Computed properties of Cs2PbGeI6 (P4/mmm)

The starting structure is that of CsPbI3 (Pm-3m), with half of the Pb replaced by Ge in one ordered arrangement.

Method
The geometry is from PBE (GPAW, 550 eV cutoff) under symmetry constraints. Single-point runs followed with the hybrid HSE03 (VASP). Values from the machine-learned potential PET-OMat-S follow a separate relaxation.

Computing times, on virtual CPUs of a shared server
Method | k-points | One run
PBE (GPAW) | 4×4×2 | 4.1 min on 2 CPUs
HSE03 (VASP) | 2×2×1 | not given
PET-OMat-S | n/a | under 1 s on 1 CPU
One run is the wall time to compute the 10-atom cell from scratch, at fixed geometry with those k-points, plus any analysis of its bands, orbitals and charges, which differs between methods.

A machine-learned potential finds that this structure, once disturbed, distorts and gains at least 32 meV per atom. Spin-orbit coupling is left out of the properties listed below, though the crystal holds I and Pb. The formation energy's elemental references include the I2 molecule.

Structure
The crystal is tetragonal (P4/mmm). Its primitive cell in extended XYZ format, in Å:
10
Lattice="6.2404 0 0 0 6.2404 0 0 0 12.4011" pbc="T T T"
Ge 0 0 6.201
I 0 3.12 0
I 3.12 0 0
I 0 0 3.237
I 0 3.12 6.201
I 3.12 0 6.201
I 0 0 9.164
Cs 3.12 3.12 3.258
Cs 3.12 3.12 9.143
Pb 0 0 0

Ge has 6 I at 2.96 to 3.12 Å; Pb has 6 I at 3.12 to 3.24 Å.

Properties
Property | Method and value
Band gap (eV) | PBE gives 0.83, HSE03 gives 1.24
Formation energy (eV/atom) | PBE gives −1.037, PET-OMat-S gives −1.032
Volume per atom (Å³) | PBE gives 48.29, PET-OMat-S gives 48.09
Bulk modulus (GPa) | PET-OMat-S gives 17
Harmonic-mean electron mass (m_e) | PBE gives 0.176
Harmonic-mean hole mass (m_e) | PBE gives 0.11

In PBE the gap is direct; the valence edge is mainly I p and Pb s; the conduction edge is mainly Ge p.

Stability
At 0 K, PET-OMat-S finds it unstable, with imaginary vibration at the zone centre (down to 118i cm⁻¹).